Relaxed structures: Zr3Ti2N5

In Zr3Ti2N5, one Zr atom in 15 (site 1 of 2) was replaced by Hf or W. All runs used one cell of 50 atoms, in which the atoms and the lattice relaxed.

Zr3Ti2N5 (C2/m), relaxed in r2SCAN:
{"group": "C2/m", "cell": {"a": 5.47, "b": 15.746, "c": 3.146, "beta": 125.08}, "sites": [["N", "2b", 0, 0.5, 0], ["N", "4g", 0, 0.1054, 0], ["N", "4g", 0, 0.294, 0], ["Ti", "4h", 0, 0.2025, 0.5], ["Zr", "2c", 0, 0, 0.5], ["Zr", "4h", 0, 0.3948, 0.5]]}

Zr3Ti2N5 (C2/m), relaxed in PBEsol:
{"group": "C2/m", "cell": {"a": 5.431, "b": 15.631, "c": 3.122, "beta": 125.06}, "sites": [["N", "2b", 0, 0.5, 0], ["N", "4g", 0, 0.1057, 0], ["N", "4g", 0, 0.2937, 0], ["Ti", "4h", 0, 0.2022, 0.5], ["Zr", "2c", 0, 0, 0.5], ["Zr", "4h", 0, 0.395, 0.5]]}

Zr3Ti2N5 (C2/m), relaxed in HSE03:
{"group": "C2/m", "cell": {"a": 5.441, "b": 15.669, "c": 3.127, "beta": 125.04}, "sites": [["N", "2b", 0, 0.5, 0], ["N", "4g", 0, 0.1058, 0], ["N", "4g", 0, 0.2938, 0], ["Ti", "4h", 0, 0.2024, 0.5], ["Zr", "2c", 0, 0, 0.5], ["Zr", "4h", 0, 0.395, 0.5]]}

Zr3Ti2N5 (C2/m), relaxed in HSE06:
{"group": "C2/m", "cell": {"a": 5.438, "b": 15.662, "c": 3.126, "beta": 125.04}, "sites": [["N", "2b", 0, 0.5, 0], ["N", "4g", 0, 0.1057, 0], ["N", "4g", 0, 0.2938, 0], ["Ti", "4h", 0, 0.2025, 0.5], ["Zr", "2c", 0, 0, 0.5], ["Zr", "4h", 0, 0.3949, 0.5]]}

Hf substituting for Zr (site 1 of 2) in Zr3Ti2N5 (C2/m), 1 in 15, relaxed in r2SCAN:
50
Lattice="6.2908 -4.4756 0 4.7166 2.2356 -7.8673 4.7166 2.2356 7.8673" pbc="T T T"
N 11.008 -2.239 -6.209
Zr 7.864 -0.002 -6.216
Ti 9.433 -2.243 -4.678
Ti 6.29 2.234 -4.681
N 6.292 0 -4.627
N 9.435 -0.003 -4.626
N 7.843 -2.238 -3.219
Ti 4.714 0.006 -3.187
Ti 7.868 0.01 -3.193
Ti 11.007 -0.003 -3.184
N 4.718 2.236 -3.241
N 7.861 2.235 -3.24
Hf 6.29 -2.239 -1.661
Zr 9.439 -2.239 -1.655
N 3.145 -0.001 -1.662
N 6.292 -0.03 -1.656
N 9.434 0 -1.659
N 12.58 -0.006 -1.659
Zr 6.288 2.23 -1.653
Zr 9.434 2.239 -1.653
N 4.741 -2.239 -0.023
N 7.839 -2.238 -0.023
Zr 1.576 -0.002 0
Zr 4.713 0 0
Zr 7.867 0.002 0.004
Zr 11.007 -0.003 0
Zr 14.147 -0.008 0.004
N 4.716 2.236 0
N 7.861 2.235 0.002
N 11.006 2.234 0
Zr 6.29 -2.239 1.662
Zr 9.433 -2.24 1.652
N 3.145 -0.001 1.66
N 6.29 -0.003 1.658
N 9.435 -0.002 1.662
N 12.579 -0.004 1.662
Zr 6.287 2.234 1.656
Zr 9.436 2.236 1.656
N 7.863 -2.238 3.242
Ti 4.717 0 3.186
Ti 7.864 0.001 3.189
Ti 11.007 -0.003 3.175
N 4.714 2.234 3.241
N 7.861 2.235 3.241
N 6.289 -0.002 4.626
N 9.454 -0.004 4.648
Ti 9.429 -2.252 4.675
Ti 6.293 2.228 4.68
N 11.005 -2.212 6.211
Zr 7.858 -0.002 6.212

Hf substituting for Zr (site 1 of 2) in Zr3Ti2N5 (C2/m), 1 in 15, relaxed in PBEsol:
50
Lattice="6.2437 -4.4448 0 4.6815 2.2206 -7.8111 4.6815 2.2206 7.8111" pbc="T T T"
Zr 7.805 -0.002 -6.175
N 4.681 2.221 -6.16
Ti 6.243 2.221 -4.652
Ti 9.363 -2.223 -4.649
N 6.245 0 -4.589
N 9.364 -0.002 -4.588
N 7.787 -2.223 -3.205
Ti 4.679 0.002 -3.16
Ti 7.807 0.004 -3.164
Ti 10.925 -0.002 -3.158
N 4.683 2.22 -3.222
N 7.803 2.22 -3.222
N 3.121 -0.001 -1.652
N 9.364 0 -1.651
N 12.486 -0.005 -1.651
Hf 6.243 -2.223 -1.644
Zr 9.368 -2.223 -1.64
N 6.245 -0.024 -1.649
Zr 6.242 2.216 -1.639
Zr 9.364 2.224 -1.639
N 4.701 -2.224 -0.019
N 7.785 -2.223 -0.019
Zr 1.563 -0.002 0
Zr 4.679 0 0
Zr 7.807 0.001 0.003
Zr 10.925 -0.002 0
Zr 14.043 -0.006 0.003
N 4.682 2.22 0
N 7.803 2.22 0.001
N 10.924 2.219 0
Zr 6.243 -2.223 1.644
Zr 9.363 -2.224 1.637
Zr 6.241 2.219 1.642
Zr 9.365 2.22 1.642
N 3.121 -0.001 1.652
N 6.243 -0.002 1.651
N 9.364 -0.001 1.653
N 12.485 -0.004 1.653
N 7.804 -2.223 3.223
Ti 4.681 -0.002 3.159
Ti 7.805 -0.003 3.162
Ti 10.925 -0.002 3.151
N 4.679 2.219 3.222
N 7.803 2.22 3.222
Ti 9.361 -2.23 4.647
N 6.242 -0.001 4.589
N 9.381 -0.003 4.606
Ti 6.246 2.217 4.651
N 10.923 -2.201 6.162
Zr 7.8 -0.002 6.171

Hf substituting for Zr (site 1 of 2) in Zr3Ti2N5 (C2/m), 1 in 15, relaxed in HSE06:
50
Lattice="6.2506 -4.4529 0 4.6858 2.2234 -7.8295 4.6858 2.2234 7.8295" pbc="T T T"
Zr 7.813 -0.004 -6.188
N 4.686 2.224 -6.174
Ti 9.372 -2.237 -4.658
Ti 6.249 2.22 -4.66
N 6.25 -0.001 -4.6
N 9.373 -0.004 -4.599
N 7.797 -2.226 -3.212
N 10.938 -2.228 -3.23
Ti 4.68 0.012 -3.17
Ti 7.816 0.021 -3.177
Ti 10.935 -0.004 -3.169
N 7.81 2.222 -3.228
Hf 6.25 -2.228 -1.652
N 3.124 -0.001 -1.659
N 6.252 -0.025 -1.654
N 9.373 -0.002 -1.656
N 12.498 -0.006 -1.656
Zr 9.379 -2.229 -1.645
Zr 6.247 2.219 -1.642
Zr 9.373 2.225 -1.642
N 4.708 -2.228 -0.02
N 7.792 -2.227 -0.02
Zr 1.566 -0.002 0
Zr 4.683 0 0
Zr 7.816 0 0.005
Zr 10.935 -0.004 0.001
Zr 14.054 -0.009 0.005
N 4.685 2.223 0.001
N 7.81 2.222 0.002
N 10.936 2.221 0.001
Zr 9.372 -2.228 1.642
Zr 6.246 2.222 1.646
Zr 9.375 2.223 1.646
Zr 6.25 -2.228 1.652
N 3.124 -0.001 1.658
N 6.249 -0.003 1.655
N 9.374 -0.003 1.659
N 12.497 -0.006 1.659
N 7.812 -2.228 3.23
Ti 4.686 0.001 3.17
Ti 7.813 0.005 3.172
Ti 10.935 -0.004 3.156
N 4.685 2.222 3.23
N 7.81 2.222 3.229
N 6.247 -0.004 4.6
N 9.389 -0.006 4.617
Ti 9.369 -2.253 4.652
Ti 6.254 2.209 4.659
N 10.934 -2.207 6.176
Zr 7.807 -0.003 6.185

W substituting for Zr (site 1 of 2) in Zr3Ti2N5 (C2/m), 1 in 15, relaxed in r2SCAN:
50
Lattice="6.2775 -4.4643 0 4.7058 2.2289 -7.8558 4.7058 2.2289 7.8558" pbc="T T T"
N 10.979 -2.232 -6.197
Zr 7.841 -0.011 -6.192
Ti 9.461 -2.259 -4.707
Ti 6.273 2.216 -4.675
N 6.281 -0.017 -4.622
N 9.408 -0.007 -4.617
N 7.821 -2.239 -3.221
Ti 4.725 -0.024 -3.185
Ti 7.83 -0.043 -3.169
Ti 10.982 -0.005 -3.171
N 4.697 2.217 -3.227
N 7.844 2.228 -3.235
Zr 9.372 -2.235 -1.658
N 6.267 -0.031 -1.682
N 9.402 0.001 -1.656
N 12.563 -0.01 -1.656
Zr 6.273 2.231 -1.66
Zr 9.415 2.224 -1.66
W 6.277 -2.233 -1.611
N 3.138 -0.001 -1.649
N 4.716 -2.231 0.007
N 7.837 -2.236 0.007
Zr 1.545 0.015 -0.005
Zr 4.731 -0.018 -0.005
Zr 7.822 -0.025 -0.029
Zr 10.982 -0.005 -0.01
Zr 14.142 0.016 -0.029
N 4.69 2.222 -0.013
N 7.844 2.228 -0.012
N 10.997 2.233 -0.013
N 3.138 -0.001 1.644
Zr 6.278 2.235 1.645
Zr 9.409 2.22 1.645
Zr 6.277 -2.233 1.66
Zr 9.419 -2.227 1.664
N 6.28 -0.006 1.659
N 9.413 -0.007 1.653
N 12.552 -0.002 1.653
Ti 7.798 0.021 3.149
N 7.851 -2.231 3.239
N 10.978 -2.221 3.234
Ti 4.708 0.01 3.18
N 7.844 2.228 3.246
Ti 10.982 -0.005 3.282
N 6.284 0.009 4.629
N 9.438 0.001 4.635
Ti 9.429 -2.195 4.687
Ti 6.256 2.251 4.67
N 10.992 -2.207 6.174
Zr 7.887 -0.003 6.198

W substituting for Zr (site 1 of 2) in Zr3Ti2N5 (C2/m), 1 in 15, relaxed in PBEsol:
50
Lattice="6.2299 -4.4334 0 4.6704 2.2138 -7.7965 4.6704 2.2138 7.7965" pbc="T T T"
Zr 7.786 -0.008 -6.157
N 10.893 -2.216 -6.143
Ti 9.369 -2.234 -4.659
N 6.236 -0.013 -4.582
N 9.339 -0.006 -4.576
Ti 6.228 2.206 -4.646
N 7.757 -2.221 -3.194
Ti 4.683 -0.022 -3.153
N 4.665 2.204 -3.21
N 7.784 2.213 -3.216
Ti 7.777 -0.035 -3.145
Ti 10.899 -0.004 -3.143
N 6.223 -0.044 -1.666
W 6.229 -2.218 -1.618
Zr 9.313 -2.218 -1.638
N 3.114 -0.001 -1.646
N 9.332 0.005 -1.648
N 12.467 -0.014 -1.648
Zr 6.226 2.207 -1.641
Zr 9.343 2.218 -1.641
N 4.699 -2.217 -0.011
N 7.76 -2.218 -0.011
Zr 1.543 0.012 -0.005
Zr 4.686 -0.014 -0.005
Zr 7.77 -0.017 -0.02
Zr 10.899 -0.004 -0.009
Zr 14.029 0.009 -0.02
N 4.659 2.208 -0.01
N 7.784 2.213 -0.006
N 10.91 2.217 -0.01
Zr 6.229 -2.218 1.646
Zr 9.342 -2.214 1.64
N 3.114 -0.001 1.639
N 9.342 -0.004 1.647
N 12.456 -0.004 1.647
Zr 6.227 2.217 1.632
Zr 9.342 2.209 1.632
N 6.235 -0.005 1.653
Ti 7.759 0.012 3.137
N 7.79 -2.216 3.221
N 10.892 -2.209 3.214
Ti 4.67 0.006 3.151
Ti 10.899 -0.004 3.225
N 7.784 2.213 3.223
N 6.234 0.008 4.586
N 9.372 -0.001 4.603
Ti 6.216 2.234 4.643
Ti 9.352 -2.187 4.651
N 10.905 -2.178 6.13
Zr 7.816 -0.004 6.158

W substituting for Zr (site 1 of 2) in Zr3Ti2N5 (C2/m), 1 in 15, relaxed in HSE03:
50
Lattice="6.239 -4.4423 0 4.6782 2.2197 -7.8182 4.6782 2.2197 7.8182" pbc="T T T"
N 10.914 -2.218 -6.165
Zr 7.791 -0.009 -6.163
Ti 9.411 -2.25 -4.688
Ti 6.237 2.204 -4.654
N 6.242 -0.016 -4.595
N 9.351 -0.006 -4.592
N 7.778 -2.228 -3.215
Ti 7.783 -0.055 -3.152
Ti 4.7 -0.037 -3.168
Ti 10.917 -0.002 -3.152
N 4.668 2.205 -3.216
N 7.797 2.219 -3.223
N 6.231 -0.022 -1.677
N 9.345 0.002 -1.652
N 12.488 -0.006 -1.652
Zr 6.235 2.225 -1.652
Zr 9.359 2.213 -1.652
W 6.239 -2.222 -1.597
Zr 9.312 -2.222 -1.647
N 3.119 -0.001 -1.643
N 4.683 -2.22 0.015
N 7.794 -2.223 0.015
N 10.901 -2.229 -0.015
Zr 1.534 0.016 -0.003
Zr 4.704 -0.017 -0.003
Zr 7.777 -0.022 -0.028
Zr 10.917 -0.002 -0.013
Zr 14.056 0.018 -0.028
N 7.797 2.219 -0.016
N 10.933 2.225 -0.015
N 3.119 -0.001 1.64
N 9.356 -0.006 1.65
N 12.478 0.002 1.65
Zr 6.242 2.225 1.635
Zr 9.352 2.213 1.635
Zr 6.239 -2.222 1.651
Zr 9.364 -2.214 1.655
N 6.242 -0.006 1.653
Ti 7.744 0.027 3.131
N 7.805 -2.218 3.226
N 10.913 -2.208 3.223
Ti 4.68 0.014 3.164
N 7.797 2.219 3.238
Ti 10.917 -0.002 3.265
N 6.249 0.014 4.603
N 9.377 0.004 4.603
Ti 6.216 2.256 4.65
Ti 9.372 -2.169 4.666
N 10.925 -2.202 6.141
Zr 7.843 -0.001 6.171

W substituting for Zr (site 1 of 2) in Zr3Ti2N5 (C2/m), 1 in 15, relaxed in HSE06:
50
Lattice="6.2375 -4.4411 0 4.6764 2.2182 -7.8156 4.6764 2.2182 7.8156" pbc="T T T"
N 10.911 -2.218 -6.164
Zr 7.787 -0.011 -6.157
Ti 9.419 -2.259 -4.692
Ti 6.233 2.196 -4.653
N 6.24 -0.018 -4.594
N 9.346 -0.007 -4.591
N 7.779 -2.23 -3.216
Ti 4.704 -0.038 -3.171
N 4.665 2.201 -3.213
N 7.795 2.217 -3.221
Ti 7.778 -0.066 -3.147
Ti 10.913 -0.003 -3.149
N 6.226 -0.019 -1.677
N 9.342 0 -1.651
N 12.485 -0.007 -1.651
Zr 6.233 2.227 -1.655
Zr 9.356 2.207 -1.655
W 6.237 -2.221 -1.592
Zr 9.307 -2.223 -1.647
N 3.118 -0.001 -1.639
N 4.676 -2.219 0.02
N 7.797 -2.224 0.02
N 10.896 -2.23 -0.016
Zr 1.529 0.016 0
Zr 4.707 -0.018 0
Zr 7.773 -0.025 -0.031
Zr 10.913 -0.003 -0.016
Zr 14.053 0.018 -0.031
N 7.795 2.217 -0.019
N 10.931 2.223 -0.016
N 3.118 -0.001 1.638
N 9.353 -0.008 1.648
N 12.474 0.002 1.648
Zr 6.241 2.225 1.633
Zr 9.348 2.21 1.633
Zr 6.237 -2.221 1.652
Zr 9.363 -2.213 1.659
N 6.239 -0.007 1.652
Ti 7.731 0.034 3.124
N 7.804 -2.217 3.225
N 10.91 -2.207 3.221
Ti 4.679 0.02 3.162
N 7.795 2.217 3.239
Ti 10.913 -0.003 3.27
N 6.248 0.015 4.602
N 9.372 0.005 4.599
Ti 6.209 2.254 4.645
Ti 9.372 -2.159 4.668
N 10.924 -2.206 6.138
Zr 7.843 -0.002 6.168
